Computed properties of Ti6SnSb2 (P-62m)

The starting structure is a calculated one from the Alexandria database (agm002358623).

How was it computed?
Structure relaxed by r2SCAN in our DFT code. Also run on that structure: the hybrid HSE06 (our DFT code). Relaxed separately: PBEsol (our DFT code) and the machine-learned potential PET-OMAD-S.

Computing times, on virtual CPUs of a shared AMD EPYC server
Method | k-points | One run
r2SCAN (our DFT code) | 5×5×9 | 43 s on 1 CPU
r2SCAN (VASP) | 5×5×9 | not given
PBEsol (our DFT code) | 5×5×9 | 29 s on 1 CPU
r2SCAN+SOC (our DFT code) | 5×5×9 | 2.2 min on 1 CPU
TASK (VASP) | 5×5×9 | not given
HSE06 (our DFT code) | 5×5×9 | 69 s on 6 CPUs
HISS (our DFT code) | 5×5×9 | 75 s on 6 CPUs
PET-OMAD-S | n/a | under 1 s on 1 CPU
One run is the wall time to compute the 9-atom cell from scratch, at fixed geometry with those k-points, plus any analysis of its bands, orbitals and charges, which differs between methods.

HSE06 tends to make a metal's bands too wide and its moments too large, so a GGA is often nearer to measurement. The density of states is a broadened average over interpolated bands, and can be 20% or more from the value at the Fermi level itself.

What does the calculation predict?
Property | Method and value
Formation energy (eV/atom) | r2SCAN gives −0.435, PBEsol gives −0.427, PET-OMAD-S gives −0.436
Volume per atom (Å³) | r2SCAN gives 19.00, PBEsol gives 18.49, PET-OMAD-S gives 18.42
Bulk modulus (GPa) | PBEsol gives 122, PET-OMAD-S gives 113
Density of states at E_F (states/eV per atom) | r2SCAN gives 0.60, HSE06 gives 0.34, PBEsol gives 0.72
Shear modulus (GPa) | PBEsol gives 39, PET-OMAD-S gives 35
Debye temperature from elasticity (K) | PBEsol gives 311, PET-OMAD-S gives 293
Highest phonon at Γ (cm⁻¹) | PBEsol gives 315, PET-OMAD-S gives 311

It has no band gap in r2SCAN, and the states at the Fermi level are mainly Ti d. It has none in HSE06 or HISS either.

What is known of its stability?
At 0 K, PBEsol finds no imaginary vibration at the zone centre.

Where are the atoms?
Hexagonal, P-62m (No. 189), with a = 7.202 Å, c = 3.807 Å
Ti 3f (0, 0.5938, 0), 3g (0, 0.2564, 1/2)
Sn 1a (0, 0, 0)
Sb 2d (1/3, 2/3, 1/2)